Relaxed structures: TiN

In TiN, every Ti atom was replaced by Zr or Hf. Each began in the structure of TiN, and the atoms and the lattice relaxed within its symmetry.

TiN (Fm-3m), relaxed in rev-vdW-DF2 (VASP):
{"group": "Fm-3m", "cell": {"a": 4.233}, "sites": [["N", "4b", 0, 0, 0.5], ["Ti", "4a", 0, 0, 0]]}

ZrN (Fm-3m), relaxed in rev-vdW-DF2 (VASP):
{"group": "Fm-3m", "cell": {"a": 4.579}, "sites": [["N", "4b", 0, 0, 0.5], ["Zr", "4a", 0, 0, 0]]}

HfN (Fm-3m), relaxed in rev-vdW-DF2 (VASP):
{"group": "Fm-3m", "cell": {"a": 4.515}, "sites": [["Hf", "4a", 0, 0, 0], ["N", "4b", 0, 0, 0.5]]}

ZrN (Fm-3m), held on the lattice of TiN, relaxed in rev-vdW-DF2 (VASP):
{"group": "Fm-3m", "cell": {"a": 4.233}, "sites": [["N", "4b", 0, 0, 0.5], ["Zr", "4a", 0, 0, 0]]}
